Relaxed structures: RbEuO2

Superlattices of RbEuO2 and KEuO2 were built with (11-20) interfaces. Each has n planes of Rb and then n of K, and n was varied. Each stands free: its atoms and lattice relaxed, so the two kinds of layer share one in-plane lattice. The two pure crystals are given unstrained, in the same structure.

RbEuO2 (R-3m), spin-polarized, relaxed in PBEsol (VASP):
{"group": "R-3m", "cell": {"a": 3.548, "c": 19.319}, "sites": [["Eu", "3b", 0, 0, 0.5], ["O", "6c", 0, 0, 0.2265], ["Rb", "3a", 0, 0, 0]]}

RbEuO2 (R-3m), spin-polarized, relaxed in r2SCAN (VASP):
{"group": "R-3m", "cell": {"a": 3.584, "c": 19.418}, "sites": [["Eu", "3b", 0, 0, 0.5], ["O", "6c", 0, 0, 0.2258], ["Rb", "3a", 0, 0, 0]]}

RbEuO2 (R-3m), spin-polarized, relaxed in MS-PBEl (VASP):
{"group": "R-3m", "cell": {"a": 3.608, "c": 19.682}, "sites": [["Eu", "3b", 0, 0, 0.5], ["O", "6c", 0, 0, 0.2253], ["Rb", "3a", 0, 0, 0]]}

KRbEu2O4 (P2/m), 1 + 1 superlattice, spin-polarized, relaxed in r2SCAN (VASP):
{"group": "P2/m", "cell": {"a": 6.186, "b": 3.572, "c": 6.658, "beta": 108.12}, "sites": [["Eu", "1f", 0, 0.5, 0.5], ["Eu", "1g", 0.5, 0, 0.5], ["K", "1a", 0, 0, 0], ["O", "2m", 0.226, 0, 0.6803], ["O", "2n", 0.2705, 0.5, 0.3159], ["Rb", "1e", 0.5, 0.5, 0]]}

KEuO2 (R-3m), spin-polarized, relaxed in PBEsol (VASP):
{"group": "R-3m", "cell": {"a": 3.523, "c": 18.446}, "sites": [["Eu", "3b", 0, 0, 0.5], ["K", "3a", 0, 0, 0], ["O", "6c", 0, 0, 0.2299]]}

KEuO2 (R-3m), spin-polarized, relaxed in r2SCAN (VASP):
{"group": "R-3m", "cell": {"a": 3.559, "c": 18.47}, "sites": [["Eu", "3b", 0, 0, 0.5], ["K", "3a", 0, 0, 0], ["O", "6c", 0, 0, 0.2294]]}

KEuO2 (R-3m), spin-polarized, relaxed in MS-PBEl (VASP):
{"group": "R-3m", "cell": {"a": 3.579, "c": 18.805}, "sites": [["Eu", "3b", 0, 0, 0.5], ["K", "3a", 0, 0, 0], ["O", "6c", 0, 0, 0.2287]]}
